Relaxed structures: HgGa2S4

One point defect at a time was put into HgGa2S4: S interstitial; H interstitial. The perfect cell has 35 atoms. Its lattice was held, and the atoms relaxed.

A neutral S interstitial in HgGa2S4 (I-4), 35-atom cell, relaxed in r2SCAN (VASP):
36
Lattice="2.7941 8.3822 -5.1315 8.3822 -2.7941 -5.1315 -2.7941 -8.3822 -5.1315" pbc="T T T"
Ga 5.573 -2.802 -12.919
S 7.109 -4.023 -11.772
S 4.009 -1.643 -11.677
S 7.195 1.457 -11.679
Hg 5.491 -5.492 -10.48
Ga 8.339 -2.709 -10.363
Hg 5.541 -0.026 -10.412
Ga 8.476 2.731 -10.3
Ga 3.059 -2.688 -9.886
S 4.073 1.563 -9.075
S 7.159 4.097 -9.021
S 4.146 -9.746 -8.914
S 6.998 -1.534 -8.919
S 4.361 -4.065 -8.652
S 9.542 1.476 -8.722
S 1.704 -7.227 -8.63
S 1.694 -1.308 -8.641
Ga 8.182 -0.011 -7.696
Ga 2.949 -5.561 -7.648
Ga 2.878 0.29 -7.607
S 4.28 4.042 -7.243
S -1.404 -6.888 -6.651
S 7.02 -4.456 -6.581
S 1.325 -4.321 -6.642
S 6.71 1.324 -6.572
S 4.301 -1.123 -6.505
S 1.299 1.504 -6.469
Ga -0.072 -5.593 -5.323
S 3.975 4.604 -5.308
Hg 2.783 -2.746 -5.215
Hg 2.923 8.182 -5.159
Ga 5.659 -0.019 -5.073
Hg 2.644 2.38 -4.544
S -1.433 -4.325 -4.018
S 1.197 -1.258 -3.884
Ga -0.065 -2.907 -2.894

A neutral S interstitial in HgGa2S4 (I-4), 35-atom cell, relaxed in PBEsol (GPAW):
36
Lattice="2.7648 8.2945 -5.1487 8.2945 -2.7648 -5.1487 -2.7648 -8.2945 -5.1487" pbc="T T T"
Ga 5.516 -2.781 -12.964
S 7.068 -4.039 -11.834
S 7.15 1.385 -11.751
S 3.943 -1.582 -11.744
Hg 5.448 -5.44 -10.507
Hg 5.486 -0.024 -10.455
Ga 8.259 -2.685 -10.395
Ga 8.384 2.706 -10.339
Ga 3.041 -2.651 -9.918
S 6.825 -7.089 -9.159
S 4.104 1.605 -9.101
S 7.018 4.029 -9.034
S 4.16 -9.626 -8.919
S 6.863 -1.551 -8.937
S 4.38 -4.012 -8.673
S 1.645 -1.285 -8.66
S 9.469 1.491 -8.713
S 1.64 -7.198 -8.621
Ga 2.922 -5.507 -7.689
Ga 8.067 -0.01 -7.717
Ga 2.868 0.323 -7.633
S 4.235 3.906 -7.229
S -1.376 -6.862 -6.711
S 1.291 -4.214 -6.712
S 6.936 -4.366 -6.625
S 4.286 -1.161 -6.569
S 6.597 1.372 -6.607
S 1.279 1.55 -6.484
Ga -0.067 -5.528 -5.366
Hg 2.756 -2.716 -5.253
S 3.886 4.57 -5.309
Hg 2.884 8.116 -5.173
Ga 5.598 -0.02 -5.089
Hg 2.602 2.363 -4.53
S 1.238 -1.241 -3.868
Ga -0.053 -2.904 -2.896

A neutral H interstitial in HgGa2S4 (I-4), 35-atom cell, relaxed in r2SCAN (VASP):
36
Lattice="2.7941 8.3822 -5.1315 8.3822 -2.7941 -5.1315 -2.7941 -8.3822 -5.1315" pbc="T T T"
Ga 5.583 -2.774 -12.826
S 7.087 -4.061 -11.691
S 4.073 -1.495 -11.672
S 7.114 1.54 -11.657
Hg 5.585 -5.61 -10.32
Ga 8.332 -2.784 -10.281
Hg 0.026 0.02 -10.253
Ga 2.931 -2.705 -10.156
Hg 5.596 0.042 -10.239
Ga 8.354 2.8 -10.232
S 4.069 -9.662 -8.845
S 1.597 -7.145 -8.78
S 4.121 -4.09 -8.827
S 1.548 -1.506 -8.828
S 7.094 -1.505 -8.845
S 9.627 1.549 -8.812
S 4.04 1.555 -8.845
S 7.079 4.11 -8.835
Ga 2.815 -5.564 -7.665
Ga 2.782 0.036 -7.679
Ga 8.351 0.018 -7.689
H 4.949 3.839 -7.209
S -1.291 -6.834 -6.56
S 1.269 -4.306 -6.561
S 1.211 1.278 -6.579
S 6.846 -4.301 -6.5
S 4.295 -1.234 -6.541
S 6.824 1.272 -6.547
S 4.125 4.45 -6.326
Ga -0.006 -5.575 -5.158
Hg 2.778 -2.766 -5.167
Ga 5.6 -0.018 -5.121
Hg 2.602 2.512 -4.858
S -1.289 -4.324 -3.729
S 1.232 -1.257 -3.731
Ga -0.125 -2.712 -2.665

A neutral H interstitial in HgGa2S4 (I-4), 35-atom cell, relaxed in PBEsol (GPAW):
36
Lattice="2.7648 8.2945 -5.1487 8.2945 -2.7648 -5.1487 -2.7648 -8.2945 -5.1487" pbc="T T T"
Ga 5.526 -2.743 -12.865
S 7.035 -4.078 -11.749
S 4.009 -1.416 -11.733
S 7.062 1.461 -11.715
Hg 5.523 -5.55 -10.341
Ga 8.245 -2.748 -10.316
Hg 0.026 0.011 -10.283
Hg 5.535 0.038 -10.273
Ga 8.263 2.767 -10.259
Ga 2.905 -2.676 -10.187
S 4.087 -9.54 -8.853
S 4.059 1.564 -8.855
S 4.143 -4.027 -8.822
S 1.473 -1.51 -8.833
S 6.956 -1.516 -8.85
S 9.587 1.546 -8.821
S 6.938 4.048 -8.837
Ga 2.783 -5.512 -7.692
Ga 2.755 0.04 -7.703
Ga 8.262 0.011 -7.713
H 4.942 3.773 -7.271
S -1.257 -6.828 -6.599
S 1.232 -4.204 -6.603
S 4.269 -1.286 -6.585
S 1.178 1.33 -6.622
S 6.731 1.314 -6.586
S 6.743 -4.192 -6.534
S 4.09 4.362 -6.357
Ga -0.009 -5.518 -5.175
Hg 2.74 -2.737 -5.175
Ga 5.538 -0.02 -5.138
Hg 2.593 2.519 -4.926
S -1.337 -4.305 -3.721
S 1.279 -1.215 -3.725
S 4.278 1.2 -3.643
Ga -0.127 -2.676 -2.673
